Computed properties of PbSi6CGe6 (Cm)

PbSi6CGe6 was built from SnSi6CGe6 (Cm; itself made from SiGe by substitution) by replacing Sn by Pb.

The geometry is from r2SCAN (VASP, 520 eV cutoff) under symmetry constraints. Values from the machine-learned potential PET-OMAD-S follow a separate relaxation.

Computing times, on virtual CPUs of a shared Intel Xeon server
Method | k-points | One run
r2SCAN (VASP) | 9×9×4 | not given
r2SCAN (GPAW) | 9×9×4 | 20 min on 8 CPUs
SCAN (VASP) | 9×9×4 | not given
TASK (VASP) | 9×9×4 | not given
HSE06 (VASP) | 8×8×4 | not given
PET-OMAD-S | n/a | under 1 s on 1 CPU
One run is the wall time to compute the 14-atom cell from scratch, at fixed geometry with those k-points, plus any analysis of its bands, orbitals and charges, which differs between methods. HSE06 (VASP) takes its exact exchange from every second k-point along each axis.

The formation energy's elemental references include diamond-cubic C.

Property | r2SCAN | PET-OMAD-S
Formation energy (eV/atom) | 0.200 | 0.183
Volume per atom (Å³) | 20.38 | 20.18
Bulk modulus (GPa) | n/a | 77

It has no band gap in r2SCAN. The tight-binding model GFN1-xTB has no result, as it failed a test of convergence.

At 0 K, PET-OMAD-S finds no imaginary vibration in a supercell of 28 atoms. In r2SCAN it is unstable against its elements.

The crystal is monoclinic, Cm (No. 8), with a = 16.797 Å, b = 3.849 Å, c = 9.527 Å, β = 112.1°. Its sites are C 2a (0.4278, 0, 0.540); Si 2a (0.2784, 0, 0.849), 2a (0.5472, 0, 0.678), 2a (0.8738, 0, 0.557), 2a (0.1561, 0, 0.439), 2a (0.4324, 0, 0.340), 2a (0.7178, 0, 0.131); Ge 2a (0.8412, 0, 0.784), 2a (0.1317, 0, 0.671), 2a (0.7239, 0, 0.386), 2a (0.0052, 0, 0.301), 2a (0.2974, 0, 0.116), 2a (0.5768, 0, 0.944); Pb 2a (0.9904, 0, 0.014).